Relaxed structures: ScSbTe3

In ScSbTe3 at 1 GPa, every Te atom was replaced by S or Se. Each began in the structure of ScSbTe3, and the atoms and the lattice relaxed at 1 GPa within its symmetry.

ScSbTe3 (Cm), at 1 GPa, relaxed in PBE+D3(BJ) (GPAW):
{"group": "Cm", "cell": {"a": 13.838, "b": 3.984, "c": 10.063, "beta": 94.79}, "sites": [["Sb", "2a", 0.0097, 0, 0.8096], ["Sb", "2a", 0.2187, 0, 0.2365], ["Sc", "2a", 0.0043, 0, 0.1386], ["Sc", "2a", 0.2962, 0.5, 0.8155], ["Te", "2a", 0.056, 0.5, 0.3485], ["Te", "2a", 0.1246, 0.5, 0.9892], ["Te", "2a", 0.1779, 0, 0.6658], ["Te", "2a", 0.3558, 0.5, 0.3399], ["Te", "2a", 0.356, 0, 0.0222], ["Te", "2a", 0.4009, 0, 0.6343]]}

ScSbS3 (Cm), at 1 GPa, relaxed in PBE+D3(BJ) (GPAW):
{"group": "Cm", "cell": {"a": 12.795, "b": 3.562, "c": 8.817, "beta": 91.49}, "sites": [["S", "2a", 0.0479, 0.5, 0.3396], ["S", "2a", 0.1257, 0.5, 0.9878], ["S", "2a", 0.1853, 0, 0.6532], ["S", "2a", 0.3371, 0.5, 0.3541], ["S", "2a", 0.3562, 0, 0.0166], ["S", "2a", 0.4139, 0, 0.6478], ["Sb", "2a", 0.0278, 0, 0.7972], ["Sb", "2a", 0.2228, 0, 0.2387], ["Sc", "2a", 0.2921, 0.5, 0.8074], ["Sc", "2a", 0.4913, 0.5, 0.1576]]}

ScSbSe3 (Cm), at 1 GPa, relaxed in PBE+D3(BJ) (GPAW):
{"group": "Cm", "cell": {"a": 13.231, "b": 3.704, "c": 9.315, "beta": 92.15}, "sites": [["Sb", "2a", 0.0225, 0, 0.8011], ["Sb", "2a", 0.22, 0, 0.2382], ["Sc", "2a", 0.2938, 0.5, 0.8101], ["Sc", "2a", 0.4956, 0.5, 0.1495], ["Se", "2a", 0.0502, 0.5, 0.3433], ["Se", "2a", 0.1243, 0.5, 0.9912], ["Se", "2a", 0.184, 0, 0.6568], ["Se", "2a", 0.3423, 0.5, 0.3509], ["Se", "2a", 0.3562, 0, 0.0171], ["Se", "2a", 0.4111, 0, 0.6418]]}
